Relaxed structures: Ta3CN2

In Ta3CN2, every Ta atom was replaced by V or Nb. Each began in the structure of Ta3CN2, and the atoms and the lattice relaxed within its symmetry.

Ta3CN2 (Amm2), relaxed in optB86b-vdW (VASP):
{"group": "Amm2", "cell": {"a": 2.927, "b": 9.202, "c": 5.2}, "sites": [["C", "2a", 0, 0, 0.6075], ["N", "4d", 0, 0.1961, 0.193], ["Ta", "2a", 0, 0, 0.0079], ["Ta", "4e", 0.5, 0.1656, 0.4993]]}

Ta3CN2 (Amm2), relaxed in LDA (SIESTA):
{"group": "Amm2", "cell": {"a": 2.889, "b": 9.098, "c": 5.139}, "sites": [["C", "2a", 0, 0, 0.6067], ["N", "4d", 0, 0.1963, 0.1934], ["Ta", "2a", 0, 0, 0.0078], ["Ta", "4e", 0.5, 0.1658, 0.4994]]}

V3CN2 (Amm2), relaxed in PBEsol (our DFT code):
{"group": "Amm2", "cell": {"a": 2.672, "b": 8.548, "c": 4.84}, "sites": [["C", "2a", 0, 0, 0.6134], ["N", "4d", 0, 0.1927, 0.1908], ["V", "2a", 0, 0, 0.0081], ["V", "4e", 0.5, 0.1677, 0.4985]]}

V3CN2 (Amm2), relaxed in LDA (SIESTA):
{"group": "Amm2", "cell": {"a": 2.661, "b": 8.519, "c": 4.822}, "sites": [["C", "2a", 0, 0, 0.613], ["N", "4d", 0, 0.1929, 0.191], ["V", "2a", 0, 0, 0.0079], ["V", "4e", 0.5, 0.1679, 0.4986]]}

Nb3CN2 (Amm2), relaxed in optB86b-vdW (VASP):
{"group": "Amm2", "cell": {"a": 2.937, "b": 9.256, "c": 5.245}, "sites": [["C", "2a", 0, 0, 0.609], ["N", "4d", 0, 0.1953, 0.1929], ["Nb", "2a", 0, 0, 0.0069], ["Nb", "4e", 0.5, 0.1663, 0.4992]]}

Nb3CN2 (Amm2), relaxed in LDA (SIESTA):
{"group": "Amm2", "cell": {"a": 2.892, "b": 9.132, "c": 5.17}, "sites": [["C", "2a", 0, 0, 0.6074], ["N", "4d", 0, 0.1957, 0.1935], ["Nb", "2a", 0, 0, 0.0073], ["Nb", "4e", 0.5, 0.1667, 0.4991]]}

V3CN2 (Amm2), held on the lattice of Ta3CN2, relaxed in r2SCAN (our DFT code):
{"group": "Amm2", "cell": {"a": 2.923, "b": 9.184, "c": 5.194}, "sites": [["C", "2a", 0, 0, 0.6246], ["N", "4d", 0, 0.1857, 0.1859], ["V", "2a", 0, 0, 0.0105], ["V", "4e", 0.5, 0.1658, 0.4966]]}

V3CN2 (Amm2), held on the lattice of Ta3CN2, relaxed in PBEsol (our DFT code):
{"group": "Amm2", "cell": {"a": 2.909, "b": 9.146, "c": 5.166}, "sites": [["C", "2a", 0, 0, 0.6225], ["N", "4d", 0, 0.1868, 0.1868], ["V", "2a", 0, 0, 0.0103], ["V", "4e", 0.5, 0.1666, 0.4968]]}

V3CN2 (Amm2), held on the lattice of Ta3CN2, relaxed in LDA (SIESTA):
{"group": "Amm2", "cell": {"a": 2.889, "b": 9.098, "c": 5.139}, "sites": [["C", "2a", 0, 0, 0.6216], ["N", "4d", 0, 0.1877, 0.1871], ["V", "2a", 0, 0, 0.01], ["V", "4e", 0.5, 0.1672, 0.4971]]}
